Relaxed structures: Mo2S3Te

One point defect at a time was put into Mo2S3Te: S interstitial; Te interstitial. The perfect cell has 24 atoms. Its lattice was held, and the atoms relaxed.

A neutral S interstitial in Mo2S3Te (P2/m), 24-atom cell, relaxed in r2SCAN+D3(BJ) (doubtful: the cells may differ in a second way, such as a distortion that only some of them made, so their differences needn't come from the stated change):
25
Lattice="5.6048 -3.2571 0.1173 -5.6048 -3.2571 -0.1173 -0.285 -3.2571 -12.9614" pbc="T T T"
Te 0.93 -5.515 -12.86
Te -3.829 -4.9 -11.213
S -1.034 -3.242 -10.751
S -1.077 -6.496 -10.701
S 1.759 -4.852 -10.573
Mo -0.169 -8.119 -9.2
Mo -2.922 -6.507 -9.198
Mo -0.166 -4.865 -9.166
Mo 2.692 -6.49 -9.141
S -3.902 -4.847 -7.804
S -1.083 -6.488 -7.659
S -1.092 -3.227 -7.686
S 1.699 -4.875 -7.625
S 0.955 -6.393 -5.141
S -1.866 -4.735 -5.131
S 0.95 -3.096 -5.14
S 3.73 -4.759 -5.002
Mo 0.019 -4.758 -3.676
Mo -2.852 -3.119 -3.645
Mo 2.788 -3.103 -3.564
Mo -0.011 -1.454 -3.638
S 0.873 -3.111 -2.209
S 0.864 -6.348 -2.09
Te -1.855 -4.74 -1.695
Te 3.682 -4.726 -1.581

A neutral S interstitial in Mo2S3Te (P2/m), 24-atom cell, relaxed in rVV10 (doubtful: the cells may differ in a second way, such as a distortion that only some of them made, so their differences needn't come from the stated change):
25
Lattice="5.6873 -3.3092 0.1247 -5.6873 -3.3092 -0.1247 -0.3045 -3.3092 -13.0475" pbc="T T T"
Te 0.878 -5.581 -12.943
Te -3.868 -4.967 -11.301
S -1.076 -6.593 -10.759
S -1.029 -3.284 -10.816
S 1.807 -4.918 -10.634
Mo -0.155 -8.24 -9.24
Mo -2.95 -6.603 -9.242
Mo 2.749 -6.58 -9.179
Mo -0.15 -4.933 -9.204
S -3.942 -4.915 -7.839
S -1.086 -6.584 -7.684
S -1.094 -3.27 -7.713
S 1.74 -4.944 -7.647
S 0.943 -6.504 -5.201
S -1.919 -4.821 -5.19
S 0.938 -3.156 -5.203
S 3.757 -4.846 -5.054
Mo -0.006 -4.844 -3.722
Mo -2.924 -3.181 -3.693
Mo -0.038 -1.489 -3.688
Mo 2.801 -3.164 -3.607
S 0.856 -3.171 -2.239
S 0.847 -6.463 -2.111
Te -1.915 -4.829 -1.7
Te 3.708 -4.817 -1.58

A neutral Te interstitial in Mo2S3Te (P2/m), 24-atom cell, relaxed in r2SCAN+D3(BJ) (doubtful: the cells may differ in a second way, such as a distortion that only some of them made, so their differences needn't come from the stated change):
{"group": "C2/m", "cell": {"a": 11.212, "b": 6.514, "c": 13.902, "beta": 111.3}, "sites": [["Mo", "4i", 0.0864, 0.5, 0.7053], ["Mo", "4i", 0.0875, 0, 0.712], ["Mo", "8j", 0.1601, 0.2455, 0.2916], ["S", "4i", 0.0246, 0, 0.1708], ["S", "4i", 0.0291, 0.5, 0.1851], ["S", "4i", 0.1284, 0, 0.4074], ["S", "4i", 0.1322, 0.5, 0.4092], ["S", "8j", 0.1218, 0.247, 0.5961], ["Te", "2b", 0, 0.5, 0], ["Te", "8j", 0.2385, 0.2552, 0.8592]]}

A neutral Te interstitial in Mo2S3Te (P2/m), 24-atom cell, relaxed in rVV10 (doubtful: the cells may differ in a second way, such as a distortion that only some of them made, so their differences needn't come from the stated change):
{"group": "C2/m", "cell": {"a": 11.377, "b": 6.618, "c": 13.999, "beta": 111.36}, "sites": [["Mo", "4i", 0.0869, 0.5, 0.7049], ["Mo", "4i", 0.0877, 0, 0.7121], ["Mo", "8j", 0.1601, 0.245, 0.2919], ["S", "4i", 0.0243, 0, 0.1699], ["S", "4i", 0.0292, 0.5, 0.1858], ["S", "4i", 0.1283, 0, 0.4082], ["S", "4i", 0.1321, 0.5, 0.4102], ["S", "8j", 0.1219, 0.2468, 0.5954], ["Te", "2b", 0, 0.5, 0], ["Te", "8j", 0.2393, 0.2553, 0.8608]]}
